CuPS4 (P-1)

The starting structure is a calculated one from the Alexandria database (agm002179302).

How was it computed?
We optimised the atoms and lattice with plane-wave r2SCAN+D3(BJ) in our DFT code, keeping the symmetry. We then ran G0W0@r2SCAN (VASP) on the result.

Computing times, on virtual CPUs of a shared Intel Xeon server
Method | k-points | One run
r2SCAN+D3(BJ) (our DFT code) | 5×4×4 | 2.8 min on 1 CPU
r2SCAN+D4 (our DFT code) | 5×4×4 | 1.8 min on 1 CPU
HISS (our DFT code) | 3×2×2 | 1.8 min on 1 CPU
HSE06+D3(BJ) (our DFT code) | 3×2×2 | 87 s on 1 CPU
G0W0@r2SCAN (VASP) | 3×2×2 | not given
evGW0@r2SCAN (VASP) | 2×2×2 | not given
One run is the wall time to compute the 12-atom cell from scratch, at fixed geometry with those k-points, plus any analysis of its bands, orbitals and charges, which differs between methods. Semilocal runs correct the energies, forces and stresses of HSE06+D3(BJ) (our DFT code) for a coarse k-mesh, and a single run's time leaves them out.

The relaxed crystal lies within 0.1 Å of the higher symmetry C2/c. In a test of crystals so near a higher symmetry, about one in twenty had stopped over 1 meV per atom short of its minimum. The G0W0@r2SCAN gap is rough, as its basis and k-mesh aren't fully converged. The formation energy's elemental references include orthorhombic P and the S8 molecule.

What does the calculation predict?
Band gap (eV): r2SCAN+D3(BJ) gives 0.98, G0W0@r2SCAN gives 2.10
Formation energy (eV/atom): r2SCAN+D3(BJ) gives −0.274
Volume per atom (Å³): r2SCAN+D3(BJ) gives 23.94

In r2SCAN+D3(BJ) the gap is indirect; the valence edge is mainly S p; the conduction edge is mainly S p and Cu d. The self-consistent evGW0@r2SCAN in the program VASP gives a band gap of 2.36 eV. The machine-learned potential PET-OMAD-S+D3(BJ) disagrees on the volume per atom, giving 21.26 Å³. Local-orbital LDA in the program SIESTA disagrees on the volume per atom, giving 21.27 Å³.

What is known of its stability?
At 0 K, r2SCAN+D3(BJ) finds no imaginary vibration at the zone centre.

Where are the atoms?
The crystal is triclinic (P-1). Its primitive cell in extended XYZ format, in Å:
12
Lattice="5.5295 -0.0101 0.2716 1.7342 7.2853 0.5657 1.3812 1.3687 7.2856" pbc="T T T"
P 3.718 6.479 5.967
P 4.927 2.165 2.156
S 0.802 2.011 0.417
S 7.843 6.633 7.706
S 2.937 6.049 4.135
S 5.708 2.595 3.988
S 4.585 8.304 6.232
S 4.06 0.34 1.891
S 5.034 4.926 6.059
S 3.611 3.718 2.064
Cu 0 0 0
Cu 4.322 4.322 4.061